InScTi2Ag2 (I4mm)

This crystal was modelled from MgSc3Pd2 (P4/mmm) by replacing Pd by Ag, then replacing Mg by In, then replacing 66.7% of the Sc by Ti in an ordered pattern.

Our DFT code relaxed the cell in r2SCAN, with our DFT code's soft PAW datasets, plane waves to 500 eV, Gaussian smearing of 0.1 eV. A copy was also relaxed with the hybrid HSE06 (our DFT code).

Computing times, on virtual CPUs of a shared AMD EPYC server
Method | k-points | One run
r2SCAN (our DFT code) | 6×6×6 | 3.9 min on 1 CPU
r2SCAN (our DFT code, second run) | 6×6×6 | 2.4 min on 1 CPU
HSE06 (our DFT code) | 6×6×6 | 2.6 min on 16 CPUs
HISS (our DFT code) | 6×6×6 | 2.6 min on 16 CPUs
PBEsol+DMFT (w2dynamics) | 8×8×8 | not given
One run is the wall time to compute the 12-atom cell from scratch, at fixed geometry with those k-points, plus any analysis of its bands, orbitals and charges, which differs between methods. DMFT's k-points and times are for primitive cells, which can have fewer atoms, and one run covers its bands and all the iterations of its loop.

The cell's proportions changed by 27% as it relaxed. r2SCAN tends to overstate a metal's moments. HSE06 tends to make a metal's bands too wide and its moments too large, so a GGA is often nearer to measurement. Bulk InScTi2Ag2 was computed with parallel spins. At its relaxed geometry under PBEsol, the lower of two antiparallel starts ends within 15 meV per magnetic atom, so the true order is left open. That test may not hold for r2SCAN, which finds much larger moments.

The crystal is tetragonal (I4mm). Its primitive cell in extended XYZ format, in Å:
12
Lattice="-3.0814 3.0814 0 -3.0814 -3.0814 0 3.0814 0 11.914" pbc="T T T"
In -1.541 -1.541 6.017
In -1.541 1.541 6.017
Ti -3.081 0 11.879
Ti -3.081 0 3.896
Ti 0 0 8.085
Ti -3.081 0 8.07
Sc 0 0 11.884
Sc 0 0 3.85
Ag -1.541 -1.541 1.897
Ag -1.541 1.541 1.897
Ag -1.541 -1.541 9.952
Ag -1.541 1.541 9.952

At 0 K, r2SCAN finds no imaginary vibration at the zone centre.

Formation energy (eV/atom): r2SCAN gives −0.122, HSE06 gives −0.124
Spin moment per atom (μB): r2SCAN gives 0.50, HSE06 gives 0.53
Volume per atom (Å³): r2SCAN gives 18.85, HSE06 gives 19.08

It has no band gap in r2SCAN. It has none in HSE06 or HISS either. Local-orbital LDA in the program CP2K disagrees on the spin moment per atom, giving 0.00 μB. PBEsol in our DFT code disagrees on the spin moment per atom, giving 0.22 μB. OFR2 in the program VASP has no result, as it failed a test of convergence. Dynamical mean-field theory (PBEsol+DMFT in w2dynamics; U = 3.7 eV and J = 0.57 eV on Ti d) describes the paramagnet at 600 K. Such results depend on U and J. The paramagnet is a metal whose quasiparticles are damped, so its mass enhancement is rough. It has a mass enhancement of 1.7 and unscreened d moments of up to 1.1 μB.